Relaxed structures: GaAl2As3

Biaxial strain was applied to GaAl2As3 in the (11-20) plane. Positive strain is tensile. Indices refer to the conventional cell of the ordered crystal (P3m1). On the cubic axes of the simpler crystal in which Al and Ga aren't told apart, (11-20) is of the type {110}. The atoms and the rest of the lattice relaxed, so that the only stress is the imposed one.

GaAl2As3 (P3m1), relaxed in PBEsol (GPAW):
{"group": "P3m1", "cell": {"a": 4.022, "c": 9.846}, "sites": [["Al", "1b", "1/3", "2/3", 0.333], ["Al", "1c", "2/3", "1/3", 0.6663], ["As", "1a", 0, 0, 0.2508], ["As", "1b", "1/3", "2/3", 0.5834], ["As", "1c", "2/3", "1/3", 0.9161], ["Ga", "1a", 0, 0, 0.0004]]}

GaAl2As3 (P3m1), relaxed in LDA (VASP):
{"group": "P3m1", "cell": {"a": 3.985, "c": 9.757}, "sites": [["Al", "1b", "1/3", "2/3", 0.3326], ["Al", "1c", "2/3", "1/3", 0.6669], ["As", "1a", 0, 0, 0.2496], ["As", "1b", "1/3", "2/3", "7/12"], ["As", "1c", "2/3", "1/3", 0.9173], ["Ga", "1a", 0, 0, 0.0003]]}

GaAl2As3 (P3m1), relaxed in PBEsol+D3 (SIESTA):
{"group": "P3m1", "cell": {"a": 4.01, "c": 9.818}, "sites": [["Al", "1b", "1/3", "2/3", 0.3329], ["Al", "1c", "2/3", "1/3", 0.6664], ["As", "1a", 0, 0, 0.2506], ["As", "1b", "1/3", "2/3", 0.5834], ["As", "1c", "2/3", "1/3", 0.9163], ["Ga", "1a", 0, 0, 0.0004]]}

GaAl2As3 (P3m1), +0.8% biaxial strain in the (11-20) plane, relaxed in PBEsol (GPAW):
{"group": "Cm", "cell": {"a": 7.022, "b": 4.002, "c": 9.925, "beta": 90.0}, "sites": [["Al", "2a", 0.1673, 0.5, 0.6667], ["Al", "2a", 0.3339, 0, 0.3333], ["As", "2a", 0.166, 0.5, 0.417], ["As", "2a", 0.3328, 0, 0.0841], ["As", "2a", 0.4994, 0.5, 0.7496], ["Ga", "2a", 0.0006, 0, 0.9993]]}

GaAl2As3 (P3m1), +0.8% biaxial strain in the (11-20) plane, relaxed in LDA (VASP):
{"group": "Cm", "cell": {"a": 6.957, "b": 3.966, "c": 9.835, "beta": 90.0}, "sites": [["Al", "2a", 0.1673, 0.5, 0.6672], ["Al", "2a", 0.334, 0, 0.3328], ["As", "2a", 0.166, 0.5, 0.417], ["As", "2a", 0.3328, 0, 0.083], ["As", "2a", 0.4994, 0.5, 0.7507], ["Ga", "2a", 0.0005, 0, 0.9994]]}

GaAl2As3 (P3m1), +0.8% biaxial strain in the (11-20) plane, relaxed in PBEsol+D3 (SIESTA):
{"group": "Cm", "cell": {"a": 7.001, "b": 3.99, "c": 9.896, "beta": 90.0}, "sites": [["Al", "2a", 0.1673, 0.5, 0.6668], ["Al", "2a", 0.334, 0, 0.3332], ["As", "2a", 0.166, 0.5, 0.417], ["As", "2a", 0.3328, 0, 0.084], ["As", "2a", 0.4993, 0.5, 0.7498], ["Ga", "2a", 0.0006, 0, 0.9993]]}

GaAl2As3 (P3m1), +1.6% biaxial strain in the (11-20) plane, relaxed in PBEsol (GPAW):
{"group": "Cm", "cell": {"a": 7.077, "b": 3.985, "c": 10.004, "beta": 90.0}, "sites": [["Al", "2a", 0.1678, 0.5, 0.6664], ["Al", "2a", 0.3345, 0, 0.333], ["As", "2a", 0.1655, 0.5, 0.4172], ["As", "2a", 0.3323, 0, 0.0843], ["As", "2a", 0.4988, 0.5, 0.7499], ["Ga", "2a", 0.0011, 0, 0.9991]]}

GaAl2As3 (P3m1), +1.6% biaxial strain in the (11-20) plane, relaxed in LDA (VASP):
{"group": "Cm", "cell": {"a": 7.012, "b": 3.949, "c": 9.913, "beta": 90.0}, "sites": [["Al", "2a", 0.1679, 0.5, 0.6669], ["Al", "2a", 0.3345, 0, 0.3325], ["As", "2a", 0.1655, 0.5, 0.4173], ["As", "2a", 0.3322, 0, 0.0832], ["As", "2a", 0.4989, 0.5, 0.751], ["Ga", "2a", 0.001, 0, 0.9991]]}

GaAl2As3 (P3m1), +1.6% biaxial strain in the (11-20) plane, relaxed in PBEsol+D3 (SIESTA):
{"group": "Cm", "cell": {"a": 7.056, "b": 3.972, "c": 9.975, "beta": 90.0}, "sites": [["Al", "2a", 0.1679, 0.5, 0.6665], ["Al", "2a", 0.3346, 0, 0.3329], ["As", "2a", 0.1654, 0.5, 0.4173], ["As", "2a", 0.3322, 0, 0.0842], ["As", "2a", 0.4988, 0.5, 0.7501], ["Ga", "2a", 0.0012, 0, 0.999]]}

GaAl2As3 (P3m1), +2.4% biaxial strain in the (11-20) plane, relaxed in PBEsol (GPAW):
{"group": "Cm", "cell": {"a": 7.133, "b": 3.968, "c": 10.082, "beta": 90.0}, "sites": [["Al", "2a", 0.1683, 0.5, 0.6662], ["Al", "2a", 0.335, 0, 0.3328], ["As", "2a", 0.165, 0.5, 0.4175], ["As", "2a", 0.3318, 0, 0.0845], ["As", "2a", 0.4983, 0.5, 0.7502], ["Ga", "2a", 0.0016, 0, 0.9988]]}

GaAl2As3 (P3m1), +2.4% biaxial strain in the (11-20) plane, relaxed in LDA (VASP):
{"group": "Cm", "cell": {"a": 7.067, "b": 3.933, "c": 9.992, "beta": 90.0}, "sites": [["Al", "2a", 0.1684, 0.5, 0.6667], ["Al", "2a", 0.335, 0, 0.3323], ["As", "2a", 0.1649, 0.5, 0.4175], ["As", "2a", 0.3318, 0, 0.0834], ["As", "2a", 0.4984, 0.5, 0.7513], ["Ga", "2a", 0.0015, 0, 0.9988]]}

GaAl2As3 (P3m1), +2.4% biaxial strain in the (11-20) plane, relaxed in PBEsol+D3 (SIESTA):
{"group": "Cm", "cell": {"a": 7.112, "b": 3.956, "c": 10.053, "beta": 90.0}, "sites": [["Al", "2a", 0.1685, 0.5, 0.6663], ["Al", "2a", 0.3351, 0, 0.3327], ["As", "2a", 0.1649, 0.5, 0.4175], ["As", "2a", 0.3317, 0, 0.0844], ["As", "2a", 0.4983, 0.5, 0.7504], ["Ga", "2a", 0.0016, 0, 0.9987]]}

GaAl2As3 (P3m1), +2.4% biaxial strain in the (11-20) plane, other dimensions held, relaxed in PBEsol (GPAW):
{"group": "Cm", "cell": {"a": 7.133, "b": 4.022, "c": 10.082, "beta": 90.0}, "sites": [["Al", "2a", 0.1677, 0.5, 0.6665], ["Al", "2a", 0.3344, 0, 0.3331], ["As", "2a", 0.1656, 0.5, 0.4172], ["As", "2a", 0.3324, 0, 0.0843], ["As", "2a", 0.499, 0.5, 0.7498], ["Ga", "2a", 0.0009, 0, 0.9991]]}

GaAl2As3 (P3m1), +2.4% biaxial strain in the (11-20) plane, other dimensions held, relaxed in LDA (VASP):
{"group": "Cm", "cell": {"a": 7.067, "b": 3.985, "c": 9.992, "beta": 90.0}, "sites": [["Al", "2a", 0.1677, 0.5, 0.667], ["Al", "2a", 0.3344, 0, 0.3326], ["As", "2a", 0.1656, 0.5, 0.4172], ["As", "2a", 0.3324, 0, 0.0832], ["As", "2a", 0.499, 0.5, 0.7509], ["Ga", "2a", 0.0009, 0, 0.9991]]}

GaAl2As3 (P3m1), +2.4% biaxial strain in the (11-20) plane, other dimensions held, relaxed in PBEsol+D3 (SIESTA):
{"group": "Cm", "cell": {"a": 7.112, "b": 4.01, "c": 10.053, "beta": 90.0}, "sites": [["Al", "2a", 0.1678, 0.5, 0.6666], ["Al", "2a", 0.3345, 0, 0.333], ["As", "2a", 0.1656, 0.5, 0.4172], ["As", "2a", 0.3323, 0, 0.0842], ["As", "2a", 0.4989, 0.5, 0.75], ["Ga", "2a", 0.001, 0, 0.9991]]}
